Relaxed structures: WO3

Hydrostatic pressure was applied to WO3. The atoms and the lattice relaxed at each pressure.

WO3 (Pbcn), relaxed in r2SCAN+rVV10+SOC:
{"group": "Pbcn", "cell": {"a": 7.333, "b": 7.661, "c": 7.437}, "sites": [["O", "8d", 0.0031, 0.2082, 0.5444], ["O", "8d", 0.2045, 0.2407, 0.2564], ["O", "8d", 0.2079, 0.4938, 0.0053], ["W", "8d", 0.2361, 0.2171, 0.0168]]}

WO3 (Pbcn), at 3 GPa, relaxed in HSE06 (doubtful: two programs disagree under PBEsol):
{"group": "Pbcn", "cell": {"a": 7.351, "b": 7.644, "c": 7.433}, "sites": [["O", "8d", 0.0032, 0.2146, 0.5392], ["O", "8d", 0.2095, 0.2424, 0.2565], ["O", "8d", 0.2154, 0.494, 0.006], ["W", "8d", 0.235, 0.218, 0.0179]]}

WO3 (Pbcn), at 3 GPa, relaxed in PBEsol (doubtful: two programs disagree under PBEsol):
{"group": "Pbcn", "cell": {"a": 7.302, "b": 7.619, "c": 7.38}, "sites": [["O", "8d", 0.004, 0.2075, 0.5493], ["O", "8d", 0.2, 0.2404, 0.2559], ["O", "8d", 0.2068, 0.4923, 0.0037], ["W", "8d", 0.2367, 0.2182, 0.013]]}

WO3 (Pbcn), at 3 GPa, relaxed in r2SCAN (doubtful: two programs disagree under PBEsol):
{"group": "Pbcn", "cell": {"a": 7.29, "b": 7.613, "c": 7.394}, "sites": [["O", "8d", 0.0037, 0.2038, 0.5484], ["O", "8d", 0.2007, 0.2393, 0.256], ["O", "8d", 0.2031, 0.493, 0.0043], ["W", "8d", 0.2358, 0.2166, 0.0149]]}

WO3 (Pbcn), at 3 GPa, relaxed in r2SCAN+rVV10+SOC:
{"group": "Pbcn", "cell": {"a": 7.217, "b": 7.574, "c": 7.345}, "sites": [["O", "8d", 0.0039, 0.1987, 0.553], ["O", "8d", 0.1963, 0.2374, 0.2564], ["O", "8d", 0.1969, 0.4921, 0.0043], ["W", "8d", 0.2373, 0.2156, 0.0142]]}

WO3 (Pbcn), at 6 GPa, relaxed in HSE06 (doubtful: two programs disagree under PBEsol):
{"group": "Pbcn", "cell": {"a": 7.237, "b": 7.553, "c": 7.325}, "sites": [["O", "8d", 0.0043, 0.2019, 0.5498], ["O", "8d", 0.1994, 0.2388, 0.2559], ["O", "8d", 0.2015, 0.4926, 0.004], ["W", "8d", 0.2349, 0.216, 0.0135]]}

WO3 (Pbcn), at 6 GPa, relaxed in PBEsol (doubtful: two programs disagree under PBEsol):
{"group": "Pbcn", "cell": {"a": 7.193, "b": 7.52, "c": 7.294}, "sites": [["O", "8d", 0.0052, 0.197, 0.5577], ["O", "8d", 0.1919, 0.2369, 0.2551], ["O", "8d", 0.1951, 0.4911, 0.0018], ["W", "8d", 0.2367, 0.2173, 0.0094]]}

WO3 (Pbcn), at 6 GPa, relaxed in r2SCAN (doubtful: two programs disagree under PBEsol):
{"group": "Pbcn", "cell": {"a": 7.202, "b": 7.526, "c": 7.304}, "sites": [["O", "8d", 0.005, 0.1956, 0.556], ["O", "8d", 0.1935, 0.2365, 0.2555], ["O", "8d", 0.1942, 0.4918, 0.0024], ["W", "8d", 0.2351, 0.2156, 0.0112]]}

WO3 (Pbcn), at 6 GPa, relaxed in r2SCAN+rVV10+SOC:
{"group": "Pbcn", "cell": {"a": 7.159, "b": 7.479, "c": 7.263}, "sites": [["O", "8d", 0.0056, 0.1919, 0.5593], ["O", "8d", 0.1901, 0.4911, 0.0015], ["O", "8d", 0.1905, 0.235, 0.2553], ["W", "8d", 0.2349, 0.2153, 0.0096]]}

WO3 (Pbcn), at 9 GPa, relaxed in HSE06 (doubtful: two programs disagree under PBEsol):
{"group": "Pbcn", "cell": {"a": 7.161, "b": 7.477, "c": 7.249}, "sites": [["O", "8d", 0.0054, 0.1949, 0.5564], ["O", "8d", 0.1933, 0.2364, 0.2552], ["O", "8d", 0.1937, 0.4914, 0.0021], ["W", "8d", 0.2345, 0.2149, 0.0098]]}

WO3 (Pbcn), at 9 GPa, relaxed in PBEsol (doubtful: two programs disagree under PBEsol):
{"group": "Pbcn", "cell": {"a": 7.106, "b": 7.434, "c": 7.235}, "sites": [["O", "8d", 0.0059, 0.1902, 0.5631], ["O", "8d", 0.1868, 0.2338, 0.2553], ["O", "8d", 0.1873, 0.4901, 0.0009], ["W", "8d", 0.2371, 0.2169, 0.0085]]}

WO3 (Pbcn), at 9 GPa, relaxed in r2SCAN (doubtful: two programs disagree under PBEsol):
{"group": "Pbcn", "cell": {"a": 7.131, "b": 7.45, "c": 7.248}, "sites": [["O", "8d", 0.0058, 0.1901, 0.5607], ["O", "8d", 0.188, 0.4908, 0.0013], ["O", "8d", 0.1891, 0.2341, 0.2554], ["W", "8d", 0.235, 0.2152, 0.0096]]}

WO3 (Pbcn), at 9 GPa, relaxed in r2SCAN+rVV10+SOC:
{"group": "Pbcn", "cell": {"a": 7.088, "b": 7.411, "c": 7.216}, "sites": [["O", "8d", 0.0063, 0.1874, 0.5633], ["O", "8d", 0.1847, 0.4902, 0.001], ["O", "8d", 0.1866, 0.2326, 0.2555], ["W", "8d", 0.2353, 0.215, 0.009]]}

WO3 (Pbcn), at 12 GPa, relaxed in r2SCAN+rVV10+SOC:
{"group": "Pbcn", "cell": {"a": 7.035, "b": 7.353, "c": 7.17}, "sites": [["O", "8d", 0.007, 0.1838, 0.5667], ["O", "8d", 0.1806, 0.4894, 0], ["O", "8d", 0.1835, 0.2306, 0.2553], ["W", "8d", 0.2353, 0.2148, 0.0074]]}
